Relaxed structures: In5GaP5As

One point defect at a time was put into In5GaP5As: P vacancy (site 1 of 5); In vacancy (site 3 of 5); In vacancy (site 5 of 5). The perfect cell has 24 atoms. Its lattice was held, and the atoms relaxed.

A neutral P vacancy (site 1 of 5) in In5GaP5As (Pmm2), 24-atom cell, spin-polarized, relaxed in r2SCAN (VASP):
23
Lattice="-4.141 4.1413 0 -4.141 -4.1413 0 4.141 0 17.6306" pbc="T T T"
In -0.162 -0.004 0
P -4.371 -2.037 1.488
P -4.371 2.03 1.488
In -2.322 -2.192 3.028
In -2.322 2.185 3.028
P -1.958 -0.004 4.311
In 0.531 -0.004 5.215
In -3.624 -0.004 6.157
P -4.02 -2.253 7.151
P -4.02 2.246 7.151
In -1.96 -2.078 8.708
In -1.96 2.07 8.708
As -2.072 -0.004 10.321
As 2.113 -0.004 10.324
In -0.001 -0.004 11.929
In -4.138 -0.004 11.971
P -0.063 -2.064 13.473
P -0.063 2.056 13.473
Ga -2.155 -2.064 14.775
Ga -2.155 2.056 14.775
P 1.97 -0.004 16.047
P -2.198 -0.004 16.085
In -0.096 -0.004 17.569

A neutral P vacancy (site 1 of 5) in In5GaP5As (Pmm2), 24-atom cell, spin-polarized, relaxed in PBEsol (VASP):
23
Lattice="-4.1264 4.1268 0 -4.1264 -4.1268 0 4.1264 0 17.5465" pbc="T T T"
In -0.164 -0.004 0.014
P -4.362 -2.028 1.495
P -4.362 2.021 1.495
In -2.319 -2.194 3.027
In -2.319 2.187 3.027
P -1.94 -0.004 4.291
In 0.543 -0.004 5.169
In -3.61 -0.004 6.134
P -4.012 -2.263 7.097
P -4.012 2.256 7.097
In -1.96 -2.067 8.649
In -1.96 2.059 8.649
As -2.07 -0.004 10.266
As 2.11 -0.004 10.263
In -4.125 -0.004 11.918
In 0.001 -0.004 11.864
P -0.06 -2.053 13.411
P -0.06 2.046 13.411
Ga -2.141 -2.054 14.709
Ga -2.141 2.046 14.709
P -2.191 -0.004 16.021
P 1.966 -0.004 15.975
In -0.091 -0.004 17.493

A neutral In vacancy (site 3 of 5) in In5GaP5As (Pmm2), 24-atom cell, spin-polarized, relaxed in r2SCAN (VASP):
23
Lattice="-4.141 4.1413 0 -4.141 -4.1413 0 4.141 0 17.6306" pbc="T T T"
P -4.141 -2.065 1.405
P -4.141 2.065 1.405
In -2.071 -2.071 2.949
In -2.071 2.071 2.949
P -6.272 0 4.414
P -2.01 0 4.414
In -4.141 0 5.815
P -4.141 -2.122 7.235
P -4.141 2.122 7.235
In -2.071 -2.071 8.687
In -2.071 2.071 8.687
As -2.079 0 10.347
As 2.079 0 10.347
In 0 0 11.944
In -4.141 0 11.955
P 0 -2.068 13.468
P 0 2.068 13.468
Ga -2.071 -2.071 14.752
Ga -2.071 2.071 14.752
P -2.072 0 16.026
P 2.072 0 16.026
In 0 0 17.546
In -4.141 0 17.552

A neutral In vacancy (site 3 of 5) in In5GaP5As (Pmm2), 24-atom cell, spin-polarized, relaxed in PBEsol (VASP) (doubtful):
23
Lattice="-4.1264 4.1268 0 -4.1264 -4.1268 0 4.1264 0 17.5465" pbc="T T T"
P -4.126 -2.041 1.479
P -4.126 2.041 1.479
In -2.063 -2.063 3.042
In -2.063 2.063 3.042
P -6.373 0 4.535
P -1.88 0 4.535
In -4.126 0 5.788
P -4.126 -2.248 7.05
P -4.126 2.248 7.05
In -2.063 -2.063 8.531
In -2.063 2.063 8.531
As -2.093 0 10.211
As 2.093 0 10.211
In 0 0 11.82
In -4.126 0 11.875
P 0 -2.05 13.38
P 0 2.05 13.38
Ga -2.063 -2.063 14.687
Ga -2.063 2.063 14.687
P -2.074 0 15.977
P 2.074 0 15.977
In -4.126 0 17.542
In 0 0 17.502

A neutral In vacancy (site 5 of 5) in In5GaP5As (Pmm2), 24-atom cell, relaxed in r2SCAN (VASP):
23
Lattice="-4.141 4.1413 0 -4.141 -4.1413 0 4.141 0 17.6306" pbc="T T T"
P -4.13 -2.063 1.317
P -4.13 2.062 1.317
In -2.08 -2.08 2.828
In -2.08 2.079 2.828
P -2.136 -0.001 4.331
P -6.345 -0.001 4.362
In -4.234 -0.001 5.786
In -0.151 -0.001 5.933
P -4.38 -1.987 7.38
P -4.38 1.985 7.38
In -2.345 -2.235 8.918
In -2.345 2.234 8.918
As -1.629 -0.001 10.296
As 0.848 -0.001 10.766
In -3.314 -0.001 12.401
P 0.193 -1.9 13.272
P 0.193 1.898 13.272
Ga -1.885 -2.132 14.596
Ga -1.885 2.131 14.596
P -1.949 -0.001 15.878
P 2.205 -0.001 15.95
In -4.012 -0.001 17.438
In 0.088 -0.001 17.419

A neutral In vacancy (site 5 of 5) in In5GaP5As (Pmm2), 24-atom cell, relaxed in PBEsol (VASP):
23
Lattice="-4.1264 4.1268 0 -4.1264 -4.1268 0 4.1264 0 17.5465" pbc="T T T"
P -4.114 -2.052 1.297
P -4.114 2.051 1.297
In -2.07 -2.079 2.815
In -2.07 2.077 2.815
P -2.114 -0.001 4.31
P -6.307 -0.001 4.357
In -4.193 -0.001 5.783
In -0.143 -0.001 5.925
P -4.342 -1.984 7.378
P -4.342 1.983 7.378
In -2.314 -2.292 8.921
In -2.314 2.291 8.921
As -1.635 -0.001 10.242
As 0.789 -0.001 10.884
In -3.316 -0.001 12.312
P 0.18 -1.862 13.146
P 0.18 1.86 13.146
Ga -1.888 -2.115 14.486
Ga -1.888 2.113 14.486
P -1.96 -0.001 15.768
P 2.196 -0.001 15.833
In -4.01 -0.001 17.341
In 0.082 -0.001 17.307
